Computed properties of Pt7Ge4 (Imm2)

Pt7Ge4 was derived from Ni7Ge4 (Imm2) by replacing Ni by Pt.

Method
Structure relaxed by r2SCAN in the program VASP. Relaxed separately: the machine-learned potential MACE-MPA-0.

Computing times, on virtual CPUs of a shared Intel Xeon server
Method | k-points | One run
r2SCAN (VASP) | 9×9×9 | not given
r2SCAN (GPAW) | 9×9×9 | 31 min on 8 CPUs
MACE-MPA-0 | n/a | under 1 s on 1 CPU
One run is the wall time to compute the 11-atom cell from scratch, at fixed geometry with those k-points, plus any analysis of its bands, orbitals and charges, which differs between methods.

An atom moved by 1.1 Å as the cell relaxed, so its bonds may not be those that it was built with. The cell's proportions changed by 60% as it relaxed. The density of states is a broadened average over interpolated bands, and can be 20% or more from the value at the Fermi level itself.

Properties
Formation energy (eV/atom): r2SCAN gives −0.284, MACE-MPA-0 gives −0.274
Volume per atom (Å³): r2SCAN gives 16.28, MACE-MPA-0 gives 16.56
Density of states within 0.4 eV of E_F (states/eV per atom): r2SCAN gives 0.32

It has no band gap in r2SCAN, and the states at the Fermi level are mainly Pt d.

Stability
At 0 K, MACE-MPA-0 finds almost no stiffness against one strain.

Structure
The crystal is orthorhombic (Imm2). Its primitive cell in extended XYZ format, in Å:
11
Lattice="-1.8255 7.3493 3.337 1.8255 -7.3493 3.337 1.8255 7.3493 -3.337" pbc="T T T"
Pt 0 0 6.558
Pt 1.826 5.6 0.892
Pt 0 1.75 4.229
Pt 1.826 3.709 -1.141
Pt 0 3.641 2.196
Pt 1.826 1.615 1.606
Pt 1.826 -1.615 1.606
Ge 0 0 2.425
Ge 0 7.349 1.519
Ge 1.826 4.787 3.332
Ge 1.826 -4.787 3.332